Relaxed structures: BaTa7O9

In BaTa7O9, every Ba atom was replaced by Ca, Sr or Pb. Each began in the structure of BaTa7O9, and the atoms and the lattice relaxed within its symmetry.

BaTa7O9 (P4/mmm), relaxed in OFR2 (VASP):
{"group": "P4/mmm", "cell": {"a": 4.183, "c": 12.361}, "sites": [["Ba", "1a", 0, 0, 0], ["O", "1c", 0.5, 0.5, 0], ["O", "2e", 0, 0.5, 0.5], ["O", "2g", 0, 0, 0.336], ["O", "4i", 0, 0.5, 0.1582], ["Ta", "1d", 0.5, 0.5, 0.5], ["Ta", "2h", 0.5, 0.5, 0.1691], ["Ta", "4i", 0, 0.5, 0.3282]]}

BaTa7O9 (P4/mmm), relaxed in HSEsol (our DFT code):
{"group": "P4/mmm", "cell": {"a": 4.155, "c": 12.299}, "sites": [["Ba", "1a", 0, 0, 0], ["O", "1c", 0.5, 0.5, 0], ["O", "2e", 0, 0.5, 0.5], ["O", "2g", 0, 0, 0.3357], ["O", "4i", 0, 0.5, 0.159], ["Ta", "1d", 0.5, 0.5, 0.5], ["Ta", "2h", 0.5, 0.5, 0.1693], ["Ta", "4i", 0, 0.5, 0.3284]]}

CaTa7O9 (P4/mmm), unstable to distortion according to a learned potential, relaxed in PBEsol (our DFT code):
{"group": "P4/mmm", "cell": {"a": 4.158, "c": 12.16}, "sites": [["Ca", "1a", 0, 0, 0], ["O", "1c", 0.5, 0.5, 0], ["O", "2e", 0, 0.5, 0.5], ["O", "2g", 0, 0, 0.3338], ["O", "4i", 0, 0.5, 0.1511], ["Ta", "1d", 0.5, 0.5, 0.5], ["Ta", "2h", 0.5, 0.5, 0.1648], ["Ta", "4i", 0, 0.5, 0.3257]]}

CaTa7O9 (P4/mmm), unstable to distortion according to a learned potential, relaxed in OFR2 (VASP):
{"group": "P4/mmm", "cell": {"a": 4.166, "c": 12.172}, "sites": [["Ca", "1a", 0, 0, 0], ["O", "1c", 0.5, 0.5, 0], ["O", "2e", 0, 0.5, 0.5], ["O", "2g", 0, 0, 0.334], ["O", "4i", 0, 0.5, 0.1502], ["Ta", "1d", 0.5, 0.5, 0.5], ["Ta", "2h", 0.5, 0.5, 0.1651], ["Ta", "4i", 0, 0.5, 0.3253]]}

CaTa7O9 (P4/mmm), unstable to distortion according to a learned potential, relaxed in HSE06 (our DFT code):
{"group": "P4/mmm", "cell": {"a": 4.166, "c": 12.199}, "sites": [["Ca", "1a", 0, 0, 0], ["O", "1c", 0.5, 0.5, 0], ["O", "2e", 0, 0.5, 0.5], ["O", "2g", 0, 0, 0.3332], ["O", "4i", 0, 0.5, 0.1517], ["Ta", "1d", 0.5, 0.5, 0.5], ["Ta", "2h", 0.5, 0.5, 0.1656], ["Ta", "4i", 0, 0.5, 0.3257]]}

SrTa7O9 (P4/mmm), relaxed in PBEsol (our DFT code):
{"group": "P4/mmm", "cell": {"a": 4.165, "c": 12.227}, "sites": [["O", "1c", 0.5, 0.5, 0], ["O", "2e", 0, 0.5, 0.5], ["O", "2g", 0, 0, 0.3345], ["O", "4i", 0, 0.5, 0.154], ["Sr", "1a", 0, 0, 0], ["Ta", "1d", 0.5, 0.5, 0.5], ["Ta", "2h", 0.5, 0.5, 0.1664], ["Ta", "4i", 0, 0.5, 0.3268]]}

SrTa7O9 (P4/mmm), relaxed in OFR2 (VASP):
{"group": "P4/mmm", "cell": {"a": 4.174, "c": 12.243}, "sites": [["O", "1c", 0.5, 0.5, 0], ["O", "2e", 0, 0.5, 0.5], ["O", "2g", 0, 0, 0.3346], ["O", "4i", 0, 0.5, 0.1532], ["Sr", "1a", 0, 0, 0], ["Ta", "1d", 0.5, 0.5, 0.5], ["Ta", "2h", 0.5, 0.5, 0.1667], ["Ta", "4i", 0, 0.5, 0.3263]]}

SrTa7O9 (P4/mmm), relaxed in HSE06 (our DFT code):
{"group": "P4/mmm", "cell": {"a": 4.173, "c": 12.272}, "sites": [["O", "1c", 0.5, 0.5, 0], ["O", "2e", 0, 0.5, 0.5], ["O", "2g", 0, 0, 0.3341], ["O", "4i", 0, 0.5, 0.1548], ["Sr", "1a", 0, 0, 0], ["Ta", "1d", 0.5, 0.5, 0.5], ["Ta", "2h", 0.5, 0.5, 0.1673], ["Ta", "4i", 0, 0.5, 0.3268]]}

PbTa7O9 (P4/mmm), relaxed in PBEsol (our DFT code):
{"group": "P4/mmm", "cell": {"a": 4.165, "c": 12.305}, "sites": [["O", "1c", 0.5, 0.5, 0], ["O", "2e", 0, 0.5, 0.5], ["O", "2g", 0, 0, 0.3352], ["O", "4i", 0, 0.5, 0.1567], ["Pb", "1a", 0, 0, 0], ["Ta", "1d", 0.5, 0.5, 0.5], ["Ta", "2h", 0.5, 0.5, 0.1673], ["Ta", "4i", 0, 0.5, 0.3278]]}

PbTa7O9 (P4/mmm), relaxed in OFR2 (VASP):
{"group": "P4/mmm", "cell": {"a": 4.174, "c": 12.312}, "sites": [["O", "1c", 0.5, 0.5, 0], ["O", "2e", 0, 0.5, 0.5], ["O", "2g", 0, 0, 0.3353], ["O", "4i", 0, 0.5, 0.1556], ["Pb", "1a", 0, 0, 0], ["Ta", "1d", 0.5, 0.5, 0.5], ["Ta", "2h", 0.5, 0.5, 0.1675], ["Ta", "4i", 0, 0.5, 0.3272]]}

PbTa7O9 (P4/mmm), relaxed in HSEsol (our DFT code):
{"group": "P4/mmm", "cell": {"a": 4.147, "c": 12.249}, "sites": [["O", "1c", 0.5, 0.5, 0], ["O", "2e", 0, 0.5, 0.5], ["O", "2g", 0, 0, 0.3349], ["O", "4i", 0, 0.5, 0.1566], ["Pb", "1a", 0, 0, 0], ["Ta", "1d", 0.5, 0.5, 0.5], ["Ta", "2h", 0.5, 0.5, 0.1678], ["Ta", "4i", 0, 0.5, 0.3276]]}

PbTa7O9 (P4/mmm), relaxed in HSE06 (our DFT code):
{"group": "P4/mmm", "cell": {"a": 4.173, "c": 12.34}, "sites": [["O", "1c", 0.5, 0.5, 0], ["O", "2e", 0, 0.5, 0.5], ["O", "2g", 0, 0, 0.3349], ["O", "4i", 0, 0.5, 0.1572], ["Pb", "1a", 0, 0, 0], ["Ta", "1d", 0.5, 0.5, 0.5], ["Ta", "2h", 0.5, 0.5, 0.1682], ["Ta", "4i", 0, 0.5, 0.3277]]}

CaTa7O9 (P4/mmm), held on the lattice of BaTa7O9, relaxed in r2SCAN (our DFT code):
{"group": "P4/mmm", "cell": {"a": 4.191, "c": 12.404}, "sites": [["Ca", "1a", 0, 0, 0], ["O", "1c", 0.5, 0.5, 0], ["O", "2e", 0, 0.5, 0.5], ["O", "2g", 0, 0, 0.3337], ["O", "4i", 0, 0.5, 0.1537], ["Ta", "1d", 0.5, 0.5, 0.5], ["Ta", "2h", 0.5, 0.5, 0.1661], ["Ta", "4i", 0, 0.5, 0.3261]]}

CaTa7O9 (P4/mmm), held on the lattice of BaTa7O9, relaxed in PBEsol (our DFT code):
{"group": "P4/mmm", "cell": {"a": 4.173, "c": 12.34}, "sites": [["Ca", "1a", 0, 0, 0], ["O", "1c", 0.5, 0.5, 0], ["O", "2e", 0, 0.5, 0.5], ["O", "2g", 0, 0, 0.3341], ["O", "4i", 0, 0.5, 0.1538], ["Ta", "1d", 0.5, 0.5, 0.5], ["Ta", "2h", 0.5, 0.5, 0.1656], ["Ta", "4i", 0, 0.5, 0.3264]]}

CaTa7O9 (P4/mmm), held on the lattice of BaTa7O9, relaxed in OFR2 (VASP):
{"group": "P4/mmm", "cell": {"a": 4.183, "c": 12.359}, "sites": [["Ca", "1a", 0, 0, 0], ["O", "1c", 0.5, 0.5, 0], ["O", "2e", 0, 0.5, 0.5], ["O", "2g", 0, 0, 0.334], ["O", "4i", 0, 0.5, 0.1527], ["Ta", "1d", 0.5, 0.5, 0.5], ["Ta", "2h", 0.5, 0.5, 0.1658], ["Ta", "4i", 0, 0.5, 0.3258]]}

CaTa7O9 (P4/mmm), held on the lattice of BaTa7O9, relaxed in HSE06 (our DFT code):
{"group": "P4/mmm", "cell": {"a": 4.182, "c": 12.392}, "sites": [["Ca", "1a", 0, 0, 0], ["O", "1c", 0.5, 0.5, 0], ["O", "2e", 0, 0.5, 0.5], ["O", "2g", 0, 0, 0.3336], ["O", "4i", 0, 0.5, 0.1544], ["Ta", "1d", 0.5, 0.5, 0.5], ["Ta", "2h", 0.5, 0.5, 0.1666], ["Ta", "4i", 0, 0.5, 0.3264]]}
